Relaxed structures: LuPb2

Films of LuPb2 with (100) faces were cut to different thicknesses. Each has the bulk's composition, and bare surfaces. The in-plane lattice was held at the bulk's, and all atoms relaxed.

LuPb2 (I4/mmm), relaxed in r2SCAN+SOC:
{"group": "I4/mmm", "cell": {"a": 3.94, "c": 10.741}, "sites": [["Lu", "2a", 0, 0, 0], ["Pb", "4e", 0, 0, 0.3399]]}

The (100) surface of LuPb2 (I4/mmm), 5.8 Å film, relaxed in r2SCAN:
9
Lattice="11.0434 0 0 0 3.8985 0 0 0 16.8469" pbc="T T F"
Lu 5.522 1.949 6.619
Pb 2.002 1.949 6.719
Pb 9.041 1.949 6.719
Lu 0 0 8.423
Pb 3.815 0 8.423
Pb 7.229 0 8.423
Pb 2.002 1.949 10.128
Pb 9.041 1.949 10.128
Lu 5.522 1.949 10.228

The (100) surface of LuPb2 (I4/mmm), 5.8 Å film, relaxed in PBEsol:
9
Lattice="11.0084 0 0 0 3.8469 0 0 0 16.8469" pbc="T T F"
Lu 5.504 1.923 6.62
Pb 1.968 1.923 6.715
Pb 9.04 1.923 6.715
Lu 0 0 8.423
Pb 3.786 0 8.423
Pb 7.222 0 8.423
Pb 1.968 1.923 10.132
Pb 9.04 1.923 10.132
Lu 5.504 1.923 10.227

The (100) surface of LuPb2 (I4/mmm), 5.8 Å film, relaxed in r2SCAN+SOC:
9
Lattice="10.7413 0 0 0 3.9396 0 0 0 16.8469" pbc="T T F"
Pb 1.967 1.97 6.631
Pb 8.775 1.97 6.631
Lu 5.371 1.97 6.655
Lu 0 0 8.423
Pb 3.639 0 8.423
Pb 7.103 0 8.423
Pb 1.967 1.97 10.216
Lu 5.371 1.97 10.192
Pb 8.775 1.97 10.216

The (100) surface of LuPb2 (I4/mmm), 7.7 Å film, relaxed in r2SCAN:
12
Lattice="11.0434 0 0 0 3.8985 0 0 0 18.7703" pbc="T T F"
Pb 1.576 1.949 6.237
Pb 9.467 1.949 6.237
Lu 5.522 1.949 6.716
Pb 3.411 0 8.115
Pb 7.633 0 8.115
Lu 0 0 8.638
Lu 5.522 1.949 10.132
Pb 2.111 1.949 10.656
Pb 8.932 1.949 10.656
Lu 0 0 12.054
Pb 3.946 0 12.533
Pb 7.098 0 12.533

The (100) surface of LuPb2 (I4/mmm), 7.7 Å film, relaxed in PBEsol:
12
Lattice="11.0084 0 0 0 3.8469 0 0 0 18.7703" pbc="T T F"
Pb 1.588 1.923 6.283
Pb 9.42 1.923 6.283
Lu 5.504 1.923 6.771
Pb 3.4 0 8.193
Pb 7.608 0 8.193
Lu 0 0 8.628
Lu 5.504 1.923 10.142
Pb 2.104 1.923 10.577
Pb 8.904 1.923 10.577
Lu 0 0 11.999
Pb 3.916 0 12.487
Pb 7.092 0 12.487

The (100) surface of LuPb2 (I4/mmm), 7.7 Å film, relaxed in r2SCAN+SOC:
12
Lattice="10.7413 0 0 0 3.9396 0 0 0 18.7703" pbc="T T F"
Pb 1.613 1.97 6.239
Pb 9.128 1.97 6.239
Lu 5.371 1.97 6.702
Pb 3.337 0 8.11
Pb 7.404 0 8.11
Lu 0 0 8.626
Lu 5.371 1.97 10.145
Pb 2.033 1.97 10.66
Pb 8.708 1.97 10.66
Lu 0 0 12.068
Pb 3.758 0 12.532
Pb 6.984 0 12.532

The (100) surface of LuPb2 (I4/mmm), 9.6 Å film, relaxed in r2SCAN:
15
Lattice="11.0434 0 0 0 3.8985 0 0 0 20.6938" pbc="T T F"
Lu 5.522 1.949 6.535
Pb 1.844 1.949 6.614
Pb 9.199 1.949 6.614
Pb 3.78 0 8.26
Pb 7.264 0 8.26
Lu 0 0 8.55
Pb 2.027 1.949 10.347
Lu 5.522 1.949 10.347
Pb 9.016 1.949 10.347
Lu 0 0 12.144
Pb 3.78 0 12.434
Pb 7.264 0 12.434
Pb 1.844 1.949 14.08
Pb 9.199 1.949 14.08
Lu 5.522 1.949 14.159

The (100) surface of LuPb2 (I4/mmm), 9.6 Å film, relaxed in PBEsol:
15
Lattice="11.0084 0 0 0 3.8469 0 0 0 20.6938" pbc="T T F"
Lu 5.504 1.923 6.525
Pb 1.818 1.923 6.644
Pb 9.19 1.923 6.644
Pb 3.773 0 8.286
Pb 7.235 0 8.286
Lu 0 0 8.587
Pb 2.038 1.923 10.347
Lu 5.504 1.923 10.347
Pb 8.971 1.923 10.347
Lu 0 0 12.107
Pb 3.773 0 12.408
Pb 7.235 0 12.408
Pb 1.818 1.923 14.05
Pb 9.19 1.923 14.05
Lu 5.504 1.923 14.168

The (100) surface of LuPb2 (I4/mmm), 9.6 Å film, relaxed in r2SCAN+SOC:
15
Lattice="10.7413 0 0 0 3.9396 0 0 0 20.6938" pbc="T T F"
Pb 2.222 1.97 6.209
Pb 8.519 1.97 6.209
Lu 5.371 1.97 6.71
Lu 0 0 7.869
Pb 3.428 0 8.409
Pb 7.313 0 8.409
Pb 1.515 1.97 10.347
Lu 5.371 1.97 10.347
Pb 9.226 1.97 10.347
Pb 3.428 0 12.285
Pb 7.313 0 12.285
Lu 0 0 12.825
Lu 5.371 1.97 13.984
Pb 2.222 1.97 14.485
Pb 8.519 1.97 14.485

The (100) surface of LuPb2 (I4/mmm), 11.5 Å film, relaxed in r2SCAN:
18
Lattice="11.0434 0 0 0 3.8985 0 0 0 22.6172" pbc="T T F"
Pb 2.258 1.949 6.491
Pb 8.786 1.949 6.491
Lu 5.522 1.949 6.657
Lu 0 0 7.836
Pb 3.874 0 8.595
Pb 7.169 0 8.595
Pb 1.663 1.949 9.998
Pb 9.38 1.949 9.998
Lu 5.522 1.949 10.646
Lu 0 0 11.971
Pb 3.859 0 12.619
Pb 7.185 0 12.619
Pb 1.647 1.949 14.022
Pb 9.396 1.949 14.022
Lu 5.522 1.949 14.781
Lu 0 0 15.96
Pb 3.264 0 16.126
Pb 7.779 0 16.126

The (100) surface of LuPb2 (I4/mmm), 11.5 Å film, relaxed in PBEsol:
18
Lattice="11.0084 0 0 0 3.8469 0 0 0 22.6172" pbc="T T F"
Pb 2.146 1.923 6.61
Lu 5.504 1.923 6.639
Pb 8.862 1.923 6.61
Lu 0 0 8.109
Pb 3.855 0 8.57
Pb 7.154 0 8.57
Pb 1.774 1.923 10.157
Pb 9.235 1.923 10.157
Lu 5.504 1.923 10.59
Lu 0 0 12.027
Pb 3.731 0 12.461
Pb 7.278 0 12.461
Pb 1.65 1.923 14.047
Pb 9.359 1.923 14.047
Lu 5.504 1.923 14.508
Lu 0 0 15.978
Pb 3.358 0 16.007
Pb 7.65 0 16.007

The (100) surface of LuPb2 (I4/mmm), 11.5 Å film, relaxed in r2SCAN+SOC:
18
Lattice="10.7413 0 0 0 3.9396 0 0 0 22.6172" pbc="T T F"
Pb 2.162 1.97 6.428
Pb 8.579 1.97 6.428
Lu 5.371 1.97 6.616
Lu 0 0 7.959
Pb 3.699 0 8.488
Pb 7.043 0 8.488
Pb 1.608 1.97 10.12
Pb 9.133 1.97 10.12
Lu 5.371 1.97 10.472
Lu 0 0 12.145
Pb 3.763 0 12.497
Pb 6.979 0 12.497
Pb 1.672 1.97 14.129
Pb 9.069 1.97 14.129
Lu 5.371 1.97 14.658
Lu 0 0 16.001
Pb 3.208 0 16.19
Pb 7.533 0 16.19
